Relaxed structures: Hf5Ga2Sb

One point defect at a time was put into Hf5Ga2Sb: Ga vacancy; Sb-on-Ga antisite; Hf interstitial. The perfect cell has 32 atoms. Its lattice was held, and the atoms relaxed.

Hf5Ga2Sb (Fmmm), relaxed in r2SCAN:
{"group": "Fmmm", "cell": {"a": 10.125, "b": 10.125, "c": 12.466}, "sites": [["Ga", "8g", 0.1376, 0, 0], ["Ga", "8h", 0, 0.1371, 0.5], ["Hf", "8e", 0.25, 0.25, 0], ["Hf", "16m", 0, 0.1582, 0.1492], ["Hf", "16n", 0.1574, 0, 0.3503], ["Sb", "8f", 0.25, 0.25, 0.25]]}

Hf5Ga2Sb (Fmmm), relaxed in PBEsol:
{"group": "Fmmm", "cell": {"a": 10.065, "b": 10.065, "c": 12.323}, "sites": [["Ga", "8g", 0.1376, 0, 0], ["Ga", "8h", 0, 0.1378, 0.5], ["Hf", "8e", 0.25, 0.25, 0], ["Hf", "16m", 0, 0.1571, 0.1506], ["Hf", "16n", 0.1574, 0, 0.3496], ["Sb", "8f", 0.25, 0.25, 0.25]]}

A neutral Ga vacancy in Hf5Ga2Sb (Fmmm), 32-atom cell, relaxed in r2SCAN:
{"group": "Amm2", "cell": {"a": 10.125, "b": 12.466, "c": 10.125}, "sites": [["Ga", "2a", 0, 0, 0.1052], ["Ga", "2b", 0.5, 0, 0.6081], ["Ga", "2b", 0.5, 0, 0.8863], ["Ga", "4c", 0.1345, 0, 0.7507], ["Ga", "4c", 0.3629, 0, 0.2526], ["Hf", "4c", 0.2388, 0, 0.498], ["Hf", "4c", 0.2506, 0, 0.9991], ["Hf", "4d", 0, 0.1559, 0.9049], ["Hf", "4d", 0, 0.1571, 0.6066], ["Hf", "4e", 0.5, 0.1494, 0.0954], ["Hf", "4e", 0.5, 0.1512, 0.4097], ["Hf", "8f", 0.1564, 0.1455, 0.2477], ["Hf", "8f", 0.3412, 0.1494, 0.7474], ["Sb", "8f", 0.2508, 0.2499, 0.9995]]}

A neutral Ga vacancy in Hf5Ga2Sb (Fmmm), 32-atom cell, relaxed in PBEsol:
{"group": "Amm2", "cell": {"a": 10.065, "b": 12.323, "c": 10.065}, "sites": [["Ga", "2a", 0, 0, 0.1046], ["Ga", "2b", 0.5, 0, 0.6077], ["Ga", "2b", 0.5, 0, 0.8864], ["Ga", "4c", 0.1352, 0, 0.7511], ["Ga", "4c", 0.3628, 0, 0.2526], ["Hf", "4c", 0.238, 0, 0.4979], ["Hf", "4c", 0.2508, 0, 0.9994], ["Hf", "4d", 0, 0.1565, 0.9043], ["Hf", "4d", 0, 0.1575, 0.6061], ["Hf", "4e", 0.5, 0.1504, 0.0954], ["Hf", "4e", 0.5, 0.152, 0.4092], ["Hf", "8f", 0.1554, 0.1463, 0.2483], ["Hf", "8f", 0.3416, 0.1505, 0.7476], ["Sb", "8f", 0.2506, 0.2499, 0.9996]]}

A neutral Sb-on-Ga antisite in Hf5Ga2Sb (Fmmm), 32-atom cell, relaxed in r2SCAN:
{"group": "Amm2", "cell": {"a": 10.125, "b": 12.466, "c": 10.125}, "sites": [["Ga", "2a", 0, 0, 0.1052], ["Ga", "2b", 0.5, 0, 0.6144], ["Ga", "2b", 0.5, 0, 0.8868], ["Ga", "4c", 0.1364, 0, 0.751], ["Ga", "4c", 0.3625, 0, 0.2504], ["Hf", "4c", 0.2512, 0, 0.0009], ["Hf", "4c", 0.2546, 0, 0.502], ["Hf", "4d", 0, 0.1511, 0.9079], ["Hf", "4d", 0, 0.1566, 0.6016], ["Hf", "4e", 0.5, 0.149, 0.4076], ["Hf", "4e", 0.5, 0.1491, 0.0927], ["Hf", "8f", 0.16, 0.1511, 0.2462], ["Hf", "8f", 0.3415, 0.1489, 0.7489], ["Sb", "2a", 0, 0, 0.3916], ["Sb", "8f", 0.2509, 0.2495, 0.4983]]}

A neutral Sb-on-Ga antisite in Hf5Ga2Sb (Fmmm), 32-atom cell, relaxed in PBEsol:
{"group": "Amm2", "cell": {"a": 10.065, "b": 12.323, "c": 10.065}, "sites": [["Ga", "2a", 0, 0, 0.1051], ["Ga", "2b", 0.5, 0, 0.6142], ["Ga", "2b", 0.5, 0, 0.8874], ["Ga", "4c", 0.1369, 0, 0.751], ["Ga", "4c", 0.3623, 0, 0.2504], ["Hf", "4c", 0.2513, 0, 0.0007], ["Hf", "4c", 0.2548, 0, 0.5022], ["Hf", "4d", 0, 0.1519, 0.9074], ["Hf", "4d", 0, 0.1571, 0.6016], ["Hf", "4e", 0.5, 0.15, 0.4071], ["Hf", "4e", 0.5, 0.1504, 0.0933], ["Hf", "8f", 0.1596, 0.1519, 0.2462], ["Hf", "8f", 0.3423, 0.15, 0.749], ["Sb", "2a", 0, 0, 0.3917], ["Sb", "8f", 0.2508, 0.2494, 0.4983]]}

A neutral Hf interstitial in Hf5Ga2Sb (Fmmm), 32-atom cell, relaxed in r2SCAN:
33
Lattice="-3.5796 -3.5796 -6.2331 -3.5796 -3.5796 6.2331 -7.1591 7.1591 0" pbc="T T T"
Hf -4.655 -1.211 -4.533
Hf -9.637 1.019 -4.294
Sb -7.18 -0.025 -3.108
Sb -10.757 3.492 -3.109
Hf -5.88 -2.379 -1.99
Hf -2.425 -1.263 -1.761
Hf -9.701 -1.146 -1.822
Hf -11.805 0.958 -1.801
Hf -4.718 1.03 -1.849
Hf -8.698 2.252 -1.487
Ga -7.989 -2.858 -0.546
Ga -6.241 -4.606 -0.309
Ga -4.545 -1.036 0.006
Hf -7.143 -0.084 -0.028
Ga -2.652 0.857 0.006
Ga -6.246 2.558 -0.046
Hf -10.77 3.496 0.036
Hf -3.604 3.455 -0.028
Hf -7.184 7.082 0.036
Ga -8.189 4.501 0.143
Ga -11.585 -1.007 0.345
Ga -9.84 0.738 0.345
Hf -8.964 -1.883 1.472
Hf -6.057 -2.612 1.7
Hf -12.217 1.369 1.744
Hf -4.795 1.107 1.888
Hf -8.287 2.369 1.939
Hf -2.495 -1.193 1.96
Hf -10.322 -0.525 2.967
Sb -7.243 -0.088 3.125
Sb -10.76 3.49 3.124
Hf -4.888 -1.388 4.243
Hf -9.52 1.43 4.746

A neutral Hf interstitial in Hf5Ga2Sb (Fmmm), 32-atom cell, relaxed in PBEsol:
33
Lattice="-3.5587 -3.5587 -6.1616 -3.5587 -3.5587 6.1616 -7.1174 7.1174 0" pbc="T T T"
Hf -4.622 -1.2 -4.486
Hf -9.585 1.006 -4.24
Sb -7.142 -0.015 -3.071
Sb -10.687 3.466 -3.077
Hf -5.823 -2.346 -1.978
Hf -2.418 -1.249 -1.755
Hf -9.655 -1.129 -1.81
Hf -11.728 0.944 -1.786
Hf -4.688 1.022 -1.826
Hf -8.65 2.233 -1.465
Ga -7.948 -2.836 -0.585
Ga -6.208 -4.576 -0.335
Ga -4.513 -1.027 0.019
Hf -7.1 -0.084 -0.025
Ga -2.639 0.846 0.019
Ga -6.207 2.541 -0.047
Hf -3.582 3.434 -0.025
Hf -10.709 3.474 0.035
Hf -7.141 7.042 0.035
Ga -8.147 4.481 0.14
Ga -11.515 -1.005 0.358
Ga -9.779 0.732 0.358
Hf -8.906 -1.878 1.449
Hf -6.026 -2.603 1.676
Hf -12.15 1.366 1.721
Hf -4.767 1.1 1.887
Hf -8.231 2.36 1.922
Hf -2.479 -1.188 1.963
Hf -10.265 -0.519 2.955
Sb -7.21 -0.083 3.091
Sb -10.692 3.462 3.084
Hf -4.879 -1.402 4.184
Hf -9.458 1.425 4.697
